Relaxed structures: Mg3Au2Ag2

In Mg3Au2Ag2, one Mg atom in 12 (next to 2 Ag, 6 Au and 6 Mg) was replaced by Ca, Zn or In. All runs used one cell of 28 atoms, in which the atoms and the lattice relaxed.

Mg3Au2Ag2 (C2/m), relaxed in PBEsol (our DFT code):
{"group": "C2/m", "cell": {"a": 7.939, "b": 4.586, "c": 7.184, "beta": 111.65}, "sites": [["Ag", "4i", 0.1431, 0, 0.4294], ["Au", "4i", 0.2156, 0.5, 0.1467], ["Mg", "2a", 0, 0, 0], ["Mg", "4i", 0.0765, 0.5, 0.7296]]}

Mg3Au2Ag2 (C2/m), relaxed in r2SCAN (our DFT code):
{"group": "C2/m", "cell": {"a": 7.986, "b": 4.611, "c": 7.237, "beta": 111.59}, "sites": [["Ag", "4i", 0.1428, 0, 0.4283], ["Au", "4i", 0.216, 0.5, 0.1481], ["Mg", "2a", 0, 0, 0], ["Mg", "4i", 0.0776, 0.5, 0.7328]]}

Mg3Au2Ag2 (C2/m), relaxed in MS-PBEl (VASP):
{"group": "C2/m", "cell": {"a": 7.99, "b": 4.612, "c": 7.228, "beta": 111.6}, "sites": [["Ag", "4i", 0.1433, 0, 0.43], ["Au", "4i", 0.2156, 0.5, 0.1469], ["Mg", "2a", 0, 0, 0], ["Mg", "4i", 0.0771, 0.5, 0.7312]]}

Mg3Au2Ag2 (C2/m), relaxed in HSE06 (our DFT code):
{"group": "C2/m", "cell": {"a": 8.03, "b": 4.636, "c": 7.27, "beta": 111.6}, "sites": [["Ag", "4i", 0.1429, 0, 0.4286], ["Au", "4i", 0.2156, 0.5, 0.1469], ["Mg", "2a", 0, 0, 0], ["Mg", "4i", 0.0776, 0.5, 0.7328]]}

Ca substituting for Mg (next to 2 Ag, 6 Au and 6 Mg) in Mg3Au2Ag2 (C2/m), 1 in 12, relaxed in PBEsol (our DFT code):
{"group": "C2/m", "cell": {"a": 14.476, "b": 9.25, "c": 8.587, "beta": 119.91}, "sites": [["Ag", "4i", 0.1429, 0.5, 0.8572], ["Ag", "4i", 0.1497, 0, 0.8506], ["Ag", "8j", 0.1071, 0.2498, 0.6431], ["Au", "4i", 0.2106, 0.5, 0.2894], ["Au", "4i", 0.2234, 0, 0.2926], ["Au", "8j", 0.0346, 0.2581, 0.2235], ["Ca", "2a", 0, 0, 0], ["Mg", "2b", 0, 0.5, 0], ["Mg", "4f", 0.25, 0.25, 0.5], ["Mg", "4i", 0.0737, 0.5, 0.4265], ["Mg", "4i", 0.0788, 0, 0.427], ["Mg", "8j", 0.1741, 0.253, 0.0788]]}

Ca substituting for Mg (next to 2 Ag, 6 Au and 6 Mg) in Mg3Au2Ag2 (C2/m), 1 in 12, relaxed in r2SCAN (our DFT code):
{"group": "R-3m", "cell": {"a": 9.307, "c": 20.349}, "sites": [["Ag", "6c", 0, 0, 0.1495], ["Ag", "18h", 0.0004, 0.5002, 0.8573], ["Au", "6c", 0, 0, 0.2894], ["Au", "18h", 0.0106, 0.5053, 0.2814], ["Ca", "3a", 0, 0, 0], ["Mg", "6c", 0, 0, 0.4255], ["Mg", "9e", 0, 0.5, 0], ["Mg", "18h", 0.0052, 0.5026, 0.4222]]}

Ca substituting for Mg (next to 2 Ag, 6 Au and 6 Mg) in Mg3Au2Ag2 (C2/m), 1 in 12, relaxed in HSE06 (our DFT code):
{"group": "C2/m", "cell": {"a": 14.658, "b": 9.364, "c": 8.698, "beta": 119.92}, "sites": [["Ag", "4i", 0.1431, 0.5, 0.8576], ["Ag", "4i", 0.1497, 0, 0.8502], ["Ag", "8j", 0.1073, 0.2498, 0.643], ["Au", "4i", 0.2103, 0.5, 0.2897], ["Au", "4i", 0.224, 0, 0.2936], ["Au", "8j", 0.0348, 0.2587, 0.2239], ["Ca", "2a", 0, 0, 0], ["Mg", "2b", 0, 0.5, 0], ["Mg", "4f", 0.25, 0.25, 0.5], ["Mg", "4i", 0.0745, 0.5, 0.4254], ["Mg", "4i", 0.0805, 0, 0.4272], ["Mg", "8j", 0.1733, 0.2538, 0.0806]]}

Zn substituting for Mg (next to 2 Ag, 6 Au and 6 Mg) in Mg3Au2Ag2 (C2/m), 1 in 12, relaxed in PBEsol (our DFT code):
{"group": "C2/m", "cell": {"a": 14.318, "b": 9.138, "c": 8.491, "beta": 119.98}, "sites": [["Ag", "4i", 0.1396, 0, 0.8606], ["Ag", "4i", 0.1436, 0.5, 0.8569], ["Ag", "8j", 0.1067, 0.2496, 0.6437], ["Au", "4i", 0.2125, 0, 0.2811], ["Au", "4i", 0.2184, 0.5, 0.2817], ["Au", "8j", 0.0343, 0.2469, 0.2125], ["Mg", "2b", 0, 0.5, 0], ["Mg", "4f", 0.25, 0.25, 0.5], ["Mg", "4i", 0.0759, 0, 0.4228], ["Mg", "4i", 0.078, 0.5, 0.4222], ["Mg", "8j", 0.1735, 0.2495, 0.0759], ["Zn", "2a", 0, 0, 0]]}

Zn substituting for Mg (next to 2 Ag, 6 Au and 6 Mg) in Mg3Au2Ag2 (C2/m), 1 in 12, relaxed in r2SCAN (our DFT code):
{"group": "R-3m", "cell": {"a": 9.192, "c": 20.121}, "sites": [["Ag", "6c", 0, 0, 0.1392], ["Ag", "18h", 0.0006, 0.5003, 0.8569], ["Au", "6c", 0, 0, 0.2812], ["Au", "18h", 0.0032, 0.5016, 0.7151], ["Mg", "6c", 0, 0, 0.4211], ["Mg", "9e", 0, 0.5, 0], ["Mg", "18h", 0.0009, 0.5005, 0.5774], ["Zn", "3a", 0, 0, 0]]}

Zn substituting for Mg (next to 2 Ag, 6 Au and 6 Mg) in Mg3Au2Ag2 (C2/m), 1 in 12, relaxed in HSE06 (our DFT code):
{"group": "C2/m", "cell": {"a": 14.505, "b": 9.242, "c": 8.594, "beta": 120.07}, "sites": [["Ag", "4i", 0.1399, 0, 0.8599], ["Ag", "4i", 0.1432, 0.5, 0.8575], ["Ag", "8j", 0.1071, 0.2498, 0.6432], ["Au", "4i", 0.2135, 0, 0.2822], ["Au", "4i", 0.2179, 0.5, 0.282], ["Au", "8j", 0.0343, 0.2478, 0.2135], ["Mg", "2b", 0, 0.5, 0], ["Mg", "4f", 0.25, 0.25, 0.5], ["Mg", "4i", 0.077, 0, 0.4214], ["Mg", "4i", 0.0788, 0.5, 0.4211], ["Mg", "8j", 0.1722, 0.2491, 0.0769], ["Zn", "2a", 0, 0, 0]]}

In substituting for Mg (next to 2 Ag, 6 Au and 6 Mg) in Mg3Au2Ag2 (C2/m), 1 in 12, relaxed in PBEsol (our DFT code):
{"group": "C2/m", "cell": {"a": 14.418, "b": 9.205, "c": 8.528, "beta": 119.97}, "sites": [["Ag", "4i", 0.1422, 0.5, 0.8573], ["Ag", "4i", 0.1443, 0, 0.8557], ["Ag", "8j", 0.1076, 0.2501, 0.6424], ["Au", "4i", 0.2159, 0.5, 0.284], ["Au", "4i", 0.2206, 0, 0.2893], ["Au", "8j", 0.0345, 0.2551, 0.2208], ["In", "2a", 0, 0, 0], ["Mg", "2b", 0, 0.5, 0], ["Mg", "4f", 0.25, 0.25, 0.5], ["Mg", "4i", 0.0766, 0.5, 0.4238], ["Mg", "4i", 0.0774, 0, 0.4237], ["Mg", "8j", 0.173, 0.2504, 0.0771]]}

In substituting for Mg (next to 2 Ag, 6 Au and 6 Mg) in Mg3Au2Ag2 (C2/m), 1 in 12, relaxed in r2SCAN (our DFT code):
{"group": "C2/m", "cell": {"a": 14.532, "b": 9.259, "c": 8.594, "beta": 120.08}, "sites": [["Ag", "4i", 0.1419, 0.5, 0.8577], ["Ag", "4i", 0.144, 0, 0.8561], ["Ag", "8j", 0.108, 0.25, 0.6421], ["Au", "4i", 0.2166, 0.5, 0.2834], ["Au", "4i", 0.2214, 0, 0.2892], ["Au", "8j", 0.034, 0.2555, 0.2216], ["In", "2a", 0, 0, 0], ["Mg", "2b", 0, 0.5, 0], ["Mg", "4f", 0.25, 0.25, 0.5], ["Mg", "4i", 0.0778, 0.5, 0.4226], ["Mg", "4i", 0.0785, 0, 0.4226], ["Mg", "8j", 0.1719, 0.2505, 0.0783]]}

In substituting for Mg (next to 2 Ag, 6 Au and 6 Mg) in Mg3Au2Ag2 (C2/m), 1 in 12, relaxed in MS-PBEl (VASP):
{"group": "C2/m", "cell": {"a": 14.504, "b": 9.258, "c": 8.579, "beta": 119.98}, "sites": [["Ag", "4i", 0.1423, 0.5, 0.8569], ["Ag", "4i", 0.1447, 0, 0.8554], ["Ag", "8j", 0.1074, 0.2502, 0.6425], ["Au", "4i", 0.2159, 0.5, 0.2841], ["Au", "4i", 0.2202, 0, 0.2886], ["Au", "8j", 0.0344, 0.2546, 0.2205], ["In", "2a", 0, 0, 0], ["Mg", "2b", 0, 0.5, 0], ["Mg", "4f", 0.25, 0.25, 0.5], ["Mg", "4i", 0.0773, 0.5, 0.4232], ["Mg", "4i", 0.0778, 0, 0.423], ["Mg", "8j", 0.1724, 0.2504, 0.0775]]}

In substituting for Mg (next to 2 Ag, 6 Au and 6 Mg) in Mg3Au2Ag2 (C2/m), 1 in 12, relaxed in HSE06 (our DFT code):
{"group": "C2/m", "cell": {"a": 14.612, "b": 9.318, "c": 8.612, "beta": 120.05}, "sites": [["Ag", "4i", 0.1416, 0.5, 0.8573], ["Ag", "4i", 0.144, 0, 0.856], ["Ag", "8j", 0.108, 0.2503, 0.6419], ["Au", "4i", 0.2162, 0.5, 0.2838], ["Au", "4i", 0.2207, 0, 0.2889], ["Au", "8j", 0.0343, 0.2551, 0.2211], ["In", "2a", 0, 0, 0], ["Mg", "2b", 0, 0.5, 0], ["Mg", "4f", 0.25, 0.25, 0.5], ["Mg", "4i", 0.0781, 0.5, 0.4227], ["Mg", "4i", 0.0787, 0, 0.4227], ["Mg", "8j", 0.1718, 0.2506, 0.0781]]}
